Relaxed structures: PbZrO3

In PbZrO3, every Pb atom was replaced by Ca, Sr, Sn or Ba. Each began in the structure of PbZrO3, and the atoms and the lattice relaxed within its symmetry.

CaZrO3 (P4mm), unstable to distortion according to a learned potential, relaxed in r2SCAN (VASP):
{"group": "P4mm", "cell": {"a": 4.054, "c": 4.319}, "sites": [["Ca", "1a", 0, 0, 0.1638], ["O", "1b", 0.5, 0.5, 0.0191], ["O", "2c", 0, 0.5, 0.4722], ["Zr", "1b", 0.5, 0.5, 0.5629]]}

CaZrO3 (P4mm), unstable to distortion according to a learned potential, relaxed in PBE (GPAW):
{"group": "P4mm", "cell": {"a": 4.053, "c": 4.394}, "sites": [["Ca", "1a", 0, 0, 0.1713], ["O", "1b", 0.5, 0.5, 0.012], ["O", "2c", 0, 0.5, 0.4699], ["Zr", "1b", 0.5, 0.5, 0.5672]]}

SnZrO3 (P4mm), unstable to distortion according to a learned potential, relaxed in PBE (GPAW):
{"group": "P4mm", "cell": {"a": 4.094, "c": 4.405}, "sites": [["O", "1b", 0.5, 0.5, 0.0138], ["O", "2c", 0, 0.5, 0.4681], ["Sn", "1a", 0, 0, 0.1627], ["Zr", "1b", 0.5, 0.5, 0.5776]]}

BaZrO3 (P4mm), held on the lattice of PbZrO3, relaxed in PBE (GPAW):
{"group": "P4mm", "cell": {"a": 4.151, "c": 4.316}, "sites": [["Ba", "1a", 0, 0, 0.0368], ["O", "1b", 0.5, 0.5, 0.0386], ["O", "2c", 0, 0.5, 0.5389], ["Zr", "1b", 0.5, 0.5, 0.5369]]}
